Relaxed structures: RhIn2

Superlattices of RhIn2 and PtIn2 were built with (110) interfaces. Each has n planes of Rh and then n of Pt, and n was varied. Each stands free: its atoms and lattice relaxed, so the two kinds of layer share one in-plane lattice. The two pure crystals are given unstrained, in the same structure.

PtRhIn4 (P4/mmm), 1 + 1 superlattice, relaxed in PBEsol (VASP):
{"group": "P4/mmm", "cell": {"a": 4.478, "c": 6.334}, "sites": [["In", "4i", 0, 0.5, 0.255], ["Pt", "1a", 0, 0, 0], ["Rh", "1d", 0.5, 0.5, 0.5]]}

PtRhIn4 (Pmmn), 2 + 2 superlattice, relaxed in PBEsol (VASP):
{"group": "Pmmn", "origin": 2, "cell": {"a": 4.489, "b": 6.336, "c": 8.928}, "sites": [["In", "4e", 0.25, 0.0024, 0.8709], ["In", "4e", 0.25, 0.5045, 0.3782], ["Pt", "2a", 0.25, 0.25, 0.1255], ["Rh", "2a", 0.25, 0.25, 0.6234]]}
